Crystal record: Ir2CoSn7 (I4/mmm)

The starting structure is that of OsIr2Sn7 (Fmm2), with the Ir on one of its sites replaced by Co, and Os replaced by Ir.

Method
VASP relaxed the atoms and the lattice in PBE, with PBE PAW potentials (Co, Sn_d, Ir), a 520 eV cutoff, Gaussian smearing of 0.1 eV and 4×4×4 k-points along the computed cell's own vectors. The spins are collinear and spin–orbit coupling is left out, so no moment has an orbital part. An atom's moment is the part within a sphere round it, so the atoms' moments needn't add up to the cell's.

Computing times, on virtual CPUs of a shared server
Method | k-points | Work | Runs | Total CPU time
PBE (VASP) | 4×4×4 | 1 cell of 20 atoms, relaxed | 4 | 4.8 h
A total includes any relaxation, mostly from another method's geometry, and further runs for band edges, spin states, other properties or references, whose cells and meshes can differ.

The PBE formation energy is against the pure elements, each relaxed by the same method, and has no fitted corrections. In a test on known compounds, such values lay typically 0.05 eV per atom from measured enthalpies, and over 0.18 in one case of ten. It doesn't show whether the crystal is stable against other compounds.

Structure
The crystal is tetragonal, I4/mmm (No. 139), with a = 9.478 Å, c = 9.375 Å. These and the sites are of the conventional cell, and the computed one has 20 atoms.

Element | Site | Position | Spin moment in PBE (μB)
Co | 4e | 0, 0, 0.3458 | 0.00
Sn | 16m | 0.1619, 0.1619, 0.1684 | 0.00
Sn | 8j | 0, 0.2447, 1/2 | 0.00
Sn | 4d | 0, 1/2, 1/4 | 0.00
Ir | 8i | 0, 0.3422, 0 | 0.00

Results
Property | Method and value
Net spin moment of the 20-atom cell | PBE gives 0.00 μB
Formation energy | PBE gives −0.173 eV/atom
Volume | PBE gives 21.05 Å³ per atom

In PBE the state given has no atom with a moment of 0.1 μB or more, and no gap or one of under 0.1 eV. Its spins started with sizes of 2.5 μB on Co. The crystal was first relaxed from a start with parallel spins, and one other pattern of signs was then tried at that geometry. That ended with much the same moments as the first. An order that wasn't tried may lie lower. The relaxation kept the symmetry of the atoms and their starting spins. Any distortions of under 0.02 Å were then averaged out. The crystal started in the space group Fmm2 and ended in I4/mmm.